Crystal record: Ta2VAlN2 (P4/nmm)

This crystal was derived from Ta2MoAlN2 (P4/nmm; itself made from TaMoN by substitution) by replacing Mo by V.

The geometry is from PBEsol (our DFT code, 420 eV cutoff) under symmetry constraints. Values from the hybrid HSE06 (our DFT code) follow a separate relaxation.

Computing times, on virtual CPUs of a shared Intel Xeon server
Method | k-points | One run
PBEsol (our DFT code) | 11×11×2 | 62 s on 1 CPU
r2SCAN (our DFT code) | 11×11×2 | 58 s on 1 CPU
OFR2 (VASP) | 11×11×2 | not given
HSE06 (our DFT code) | 10×10×2 | 2.2 min on 4 CPUs
HSE03 (our DFT code) | 10×10×2 | 2.3 min on 4 CPUs
PBEsol+DMFT (w2dynamics) | 12×12×2 | not given
One run is the wall time to compute the 12-atom cell from scratch, at fixed geometry with those k-points, plus any analysis of its bands, orbitals and charges, which differs between methods. DMFT's k-points and times are for primitive cells, which can have fewer atoms, and one run covers its bands and all the iterations of its loop.

The resistivity is only the part that phonons cause in a perfect, ordered crystal, by the Boltzmann equation with harmonic phonons and no thermal expansion. In tests, half of 74 compounds measured 1.1 to 2 times r2SCAN's value, or 1.2 to 2.1 times PBEsol's, in part from their defects. A quarter measured more, carbides often several times as much, and a few about a third less than was computed. Spin-orbit coupling is left out, and can matter with Ta: in tests with Ta, W, Re, Ir and Pt, leaving it out put the resistivity 4 to 36% low. The mean over directions is the inverse of the mean conductivity, and is near a polycrystal's value. HSE06 tends to make a metal's bands too wide and its moments too large, so a GGA is often nearer to measurement.

The crystal is tetragonal (P4/nmm). Its primitive cell in extended XYZ format, in Å:
12
Lattice="3.0382 0 0 0 3.0382 0 0 0 15.2248" pbc="T T T"
N 0 1.519 2.996
N 1.519 0 4.871
N 0 1.519 10.354
N 1.519 0 12.229
Al 0 1.519 0.805
Al 1.519 0 14.419
V 1.519 0 6.99
V 0 1.519 8.235
Ta 0 1.519 5.219
Ta 1.519 0 2.6
Ta 0 1.519 12.625
Ta 1.519 0 10.005

At 0 K, PBEsol finds no imaginary vibration in a supercell of 384 atoms.

Formation energy (eV/atom): PBEsol gives −0.798, HSE06 gives −0.768
Volume per atom (Å³): PBEsol gives 11.71, HSE06 gives 11.73
Resistivity from phonons at 300 K (mean over directions), in μΩ cm: PBEsol gives 43.9
Bulk modulus (GPa): PBEsol gives 228

It has no band gap in PBEsol, and the states at the Fermi level are mainly Ta d and V d. It has none in HSE06 or HSE03 either. Dynamical mean-field theory (PBEsol+DMFT in w2dynamics; U = 5.8 eV and J = 0.64 eV on V d; a static U of 6 eV on N p) describes the paramagnet at 600 K. Such results depend on U and J, and some true Mott insulators stay metals. The paramagnet is a Fermi liquid. It has a mass enhancement of 1.1 and no large unscreened d moment.